Crystal record: TaTi3C2Si2 (Pmm2)

This crystal was modelled from NbTi3C2Si2 (Pmm2; itself made from TiSi by substitution) by replacing Nb by Ta.

Our DFT code relaxed the cell in r2SCAN, with our DFT code's soft PAW datasets, plane waves to 500 eV, Gaussian smearing of 0.1 eV. A copy was also relaxed with the hybrid HSE06 (our DFT code) and PBEsol (our DFT code).

Computing times, on virtual CPUs of a shared AMD EPYC server
Method | k-points | One run
r2SCAN (our DFT code) | 14×7×6 | 1.9 min on 1 CPU
r2SCAN (VASP) | 14×7×6 | not given
PBEsol (our DFT code) | 14×7×6 | 69 s on 1 CPU
r2SCAN+SOC (our DFT code) | 14×7×6 | 2.3 min on 2 CPUs
HSE06 (our DFT code) | 11×6×5 | 97 s on 4 CPUs
HISS (our DFT code) | 11×6×5 | 88 s on 4 CPUs
One run is the wall time to compute the 8-atom cell from scratch, at fixed geometry with those k-points, plus any analysis of its bands, orbitals and charges, which differs between methods.

The formation energy's elemental references include diamond-cubic C. HSE06 tends to make a metal's bands too wide and its moments too large, so a GGA is often nearer to measurement. The density of states is a broadened average over interpolated bands, and can be 20% or more from the value at the Fermi level itself.

The crystal is orthorhombic (Pmm2). Its primitive cell in JSON:
{"lattice_angstrom": [[3.0009, 0.0, 0.0], [0.0, 5.6934, 0.0], [0.0, 0.0, 6.4652]], "species": ["C", "C", "Si", "Si", "Ti", "Ti", "Ti", "Ta"], "fractional": [[0.5, 0.2508, 0.139], [0.5, 0.7492, 0.139], [0.0, 0.7369, 0.6638], [0.0, 0.2631, 0.6638], [0.0, 0.5, 0.0145], [0.5, 0.5, 0.3809], [0.0, 0.0, 0.0144], [0.5, 0.0, 0.3906]]}

Property | r2SCAN | HSE06 | PBEsol
Formation energy (eV/atom) | −0.337 | −0.329 | −0.326
Volume per atom (Å³) | 13.81 | 13.70 | 13.49
Bulk modulus (GPa) | n/a | n/a | 164
Density of states at E_F (states/eV per atom) | 0.54 | 0.35 | 0.59
Shear modulus (GPa) | n/a | n/a | 46
Debye temperature from elasticity (K) | n/a | n/a | 381

It has no band gap in r2SCAN, and the states at the Fermi level are mainly Ti d. It has none in HSE06 or HISS either.

At 0 K, PBEsol finds an imaginary vibration in a supercell of 128 atoms, which may only come from too few k-points.